Relaxed structures: AgBC4PN3

A uniaxial stress strained AgBC4PN3 along [11-20]. Positive strain is tensile. Indices refer to the conventional cell of the ordered crystal (R3m). The atoms and the rest of the lattice relaxed, so that the only stress is the imposed one.

AgBC4PN3 (R3m), -2.4% uniaxial strain along [11-20], relaxed in HSE06 (VASP):
{"group": "Cm", "cell": {"a": 8.605, "b": 7.969, "c": 6.075, "beta": 94.44}, "sites": [["Ag", "2a", 0.4913, 0.5, 0], ["B", "2a", 0.0039, 0.5, 0.4985], ["C", "2a", 0.1614, 0.5, 0.6533], ["C", "2a", 0.3603, 0, 0.6436], ["C", "4b", 0, 0.3393, 0.3436], ["N", "2a", 0.2731, 0.5, 0.7707], ["N", "4b", 0.4938, 0.2761, 0.2292], ["P", "2a", 0.2223, 0, 0.7882]]}

AgBC4PN3 (R3m), -2.4% uniaxial strain along [11-20], relaxed in PBEsol (VASP):
{"group": "Cm", "cell": {"a": 8.447, "b": 7.83, "c": 6.017, "beta": 94.82}, "sites": [["Ag", "2a", 0.4939, 0.5, 0.9982], ["B", "2a", 0.0032, 0.5, 0.4976], ["C", "2a", 0.1651, 0.5, 0.6508], ["C", "2a", 0.3599, 0, 0.6481], ["C", "4b", 0.497, 0.1629, 0.341], ["N", "2a", 0.2807, 0.5, 0.77], ["N", "4b", 0.4891, 0.2808, 0.2234], ["P", "2a", 0.2249, 0, 0.8065]]}

AgBC4PN3 (R3m), -2.4% uniaxial strain along [11-20], relaxed in r2SCAN (VASP):
{"group": "Cm", "cell": {"a": 8.54, "b": 7.832, "c": 6.058, "beta": 95.63}, "sites": [["Ag", "2a", 0.0032, 0, 0.991], ["B", "2a", 0.0017, 0.5, 0.4988], ["C", "2a", 0.164, 0.5, 0.6513], ["C", "2a", 0.3612, 0, 0.6478], ["C", "4b", 0.4946, 0.1635, 0.3429], ["N", "2a", 0.2792, 0.5, 0.7687], ["N", "4b", 0.4862, 0.2811, 0.2271], ["P", "2a", 0.229, 0, 0.8024]]}

AgBC4PN3 (R3m), -1.2% uniaxial strain along [11-20], relaxed in HSE06 (VASP):
{"group": "Cm", "cell": {"a": 8.623, "b": 8.067, "c": 6.007, "beta": 94.41}, "sites": [["Ag", "2a", 0.4912, 0.5, 0.0041], ["B", "2a", 0.0041, 0.5, 0.4972], ["C", "2a", 0.1607, 0.5, 0.655], ["C", "2a", 0.3598, 0, 0.6423], ["C", "4b", 0.0009, 0.3405, 0.3418], ["N", "2a", 0.2719, 0.5, 0.7742], ["N", "4b", 0.4952, 0.2752, 0.2292], ["P", "2a", 0.2202, 0, 0.7851]]}

AgBC4PN3 (R3m), -1.2% uniaxial strain along [11-20], relaxed in PBEsol (VASP):
{"group": "Cm", "cell": {"a": 8.51, "b": 7.926, "c": 5.925, "beta": 94.83}, "sites": [["Ag", "2a", 0.4945, 0.5, 0.0015], ["B", "2a", 0.0038, 0.5, 0.4975], ["C", "2a", 0.1626, 0.5, 0.6575], ["C", "2a", 0.3583, 0, 0.644], ["C", "4b", 0.0001, 0.3382, 0.34], ["N", "2a", 0.2766, 0.5, 0.7801], ["N", "4b", 0.4938, 0.2802, 0.2241], ["P", "2a", 0.2165, 0, 0.7913]]}

AgBC4PN3 (R3m), -1.2% uniaxial strain along [11-20], relaxed in r2SCAN (VASP):
{"group": "Cm", "cell": {"a": 8.598, "b": 7.929, "c": 5.969, "beta": 95.7}, "sites": [["Ag", "2a", 0.0034, 0, 0.9933], ["B", "2a", 0.0019, 0.5, 0.4987], ["C", "2a", 0.1613, 0.5, 0.6581], ["C", "2a", 0.3592, 0, 0.6439], ["C", "4b", 0.4975, 0.1621, 0.3417], ["N", "2a", 0.275, 0.5, 0.7791], ["N", "4b", 0.4912, 0.2799, 0.2271], ["P", "2a", 0.2217, 0, 0.7894]]}

AgBC4PN3 (R3m), +1.2% uniaxial strain along [11-20], relaxed in HSE06 (VASP):
{"group": "Cm", "cell": {"a": 8.649, "b": 8.263, "c": 5.872, "beta": 94.39}, "sites": [["Ag", "2a", 0.4912, 0.5, 0.0137], ["B", "2a", 0.0044, 0.5, 0.4943], ["C", "2a", 0.1593, 0.5, 0.6585], ["C", "2a", 0.3587, 0, 0.6392], ["C", "4b", 0.0026, 0.3428, 0.338], ["N", "2a", 0.2696, 0.5, 0.7814], ["N", "4b", 0.4979, 0.2733, 0.2292], ["P", "2a", 0.2161, 0, 0.7784]]}

AgBC4PN3 (R3m), +1.2% uniaxial strain along [11-20], relaxed in PBEsol (VASP):
{"group": "Cm", "cell": {"a": 8.548, "b": 8.119, "c": 5.776, "beta": 94.76}, "sites": [["Ag", "2a", 0.4947, 0.5, 0.0098], ["B", "2a", 0.0043, 0.5, 0.4947], ["C", "2a", 0.1607, 0.5, 0.6626], ["C", "2a", 0.3568, 0, 0.6401], ["C", "4b", 0.0025, 0.3404, 0.3365], ["N", "2a", 0.2734, 0.5, 0.7898], ["N", "4b", 0.4978, 0.2791, 0.2255], ["P", "2a", 0.2096, 0, 0.7791]]}

AgBC4PN3 (R3m), +1.2% uniaxial strain along [11-20], relaxed in r2SCAN (VASP):
{"group": "Cm", "cell": {"a": 8.644, "b": 8.121, "c": 5.82, "beta": 95.64}, "sites": [["Ag", "2a", 0.0034, 0, 0.0008], ["B", "2a", 0.0024, 0.5, 0.4965], ["C", "2a", 0.1587, 0.5, 0.6649], ["C", "2a", 0.3573, 0, 0.6393], ["C", "4b", 0.0006, 0.3404, 0.3383], ["N", "2a", 0.2707, 0.5, 0.7912], ["N", "4b", 0.4961, 0.2781, 0.2276], ["P", "2a", 0.214, 0, 0.7757]]}

AgBC4PN3 (R3m), +2.4% uniaxial strain along [11-20], relaxed in HSE06 (VASP):
{"group": "Cm", "cell": {"a": 8.656, "b": 8.361, "c": 5.807, "beta": 94.41}, "sites": [["Ag", "2a", 0.4912, 0.5, 0.019], ["B", "2a", 0.0045, 0.5, 0.4926], ["C", "2a", 0.1585, 0.5, 0.6604], ["C", "2a", 0.358, 0, 0.6372], ["C", "4b", 0.0035, 0.3439, 0.3359], ["N", "2a", 0.2682, 0.5, 0.7858], ["N", "4b", 0.4994, 0.2724, 0.2293], ["P", "2a", 0.2139, 0, 0.7746]]}

AgBC4PN3 (R3m), +2.4% uniaxial strain along [11-20], relaxed in PBEsol (VASP):
{"group": "Cm", "cell": {"a": 8.568, "b": 8.215, "c": 5.694, "beta": 94.72}, "sites": [["Ag", "2a", 0.495, 0.5, 0.0143], ["B", "2a", 0.0045, 0.5, 0.4934], ["C", "2a", 0.1595, 0.5, 0.666], ["C", "2a", 0.3558, 0, 0.6377], ["C", "4b", 0.004, 0.3414, 0.3346], ["N", "2a", 0.2714, 0.5, 0.7958], ["N", "4b", 0.0001, 0.2215, 0.226], ["P", "2a", 0.2057, 0, 0.7715]]}

AgBC4PN3 (R3m), +2.4% uniaxial strain along [11-20], relaxed in r2SCAN (VASP):
{"group": "Cm", "cell": {"a": 8.668, "b": 8.218, "c": 5.735, "beta": 95.57}, "sites": [["Ag", "2a", 0.0033, 0, 0.0048], ["B", "2a", 0.0027, 0.5, 0.4956], ["C", "2a", 0.1575, 0.5, 0.6686], ["C", "2a", 0.3564, 0, 0.6373], ["C", "4b", 0.0021, 0.3416, 0.3364], ["N", "2a", 0.2687, 0.5, 0.7974], ["N", "4b", 0.4985, 0.277, 0.2275], ["P", "2a", 0.2101, 0, 0.7686]]}

AgBC4PN3 (R3m), +2.4% uniaxial strain along [11-20], other dimensions held, relaxed in HSE06 (VASP):
{"group": "Cm", "cell": {"a": 8.635, "b": 8.361, "c": 5.942, "beta": 94.41}, "sites": [["Ag", "2a", 0.4882, 0.5, 0.0211], ["B", "2a", 0.0044, 0.5, 0.4921], ["C", "2a", 0.16, 0.5, 0.6548], ["C", "2a", 0.3591, 0, 0.6375], ["C", "4b", 0.0023, 0.3439, 0.3376], ["N", "2a", 0.2699, 0.5, 0.7777], ["N", "4b", 0.4978, 0.2714, 0.2309], ["P", "2a", 0.2183, 0, 0.7797]]}

AgBC4PN3 (R3m), +2.4% uniaxial strain along [11-20], other dimensions held, relaxed in PBEsol (VASP):
{"group": "Cm", "cell": {"a": 8.527, "b": 8.215, "c": 5.854, "beta": 94.79}, "sites": [["Ag", "2a", 0.4936, 0.5, 0.0144], ["B", "2a", 0.0037, 0.5, 0.4919], ["C", "2a", 0.1616, 0.5, 0.6574], ["C", "2a", 0.3573, 0, 0.6399], ["C", "4b", 0.0011, 0.3412, 0.3356], ["N", "2a", 0.2743, 0.5, 0.784], ["N", "4b", 0.4963, 0.2776, 0.2269], ["P", "2a", 0.2146, 0, 0.7875]]}

AgBC4PN3 (R3m), +2.4% uniaxial strain along [11-20], other dimensions held, relaxed in r2SCAN (VASP):
{"group": "Cm", "cell": {"a": 8.628, "b": 8.218, "c": 5.891, "beta": 95.67}, "sites": [["Ag", "2a", 0.0023, 0, 0.0063], ["B", "2a", 0.0017, 0.5, 0.4943], ["C", "2a", 0.1597, 0.5, 0.6593], ["C", "2a", 0.3578, 0, 0.6398], ["C", "4b", 0.499, 0.1586, 0.3377], ["N", "2a", 0.2722, 0.5, 0.7838], ["N", "4b", 0.4949, 0.2761, 0.2289], ["P", "2a", 0.2183, 0, 0.7835]]}
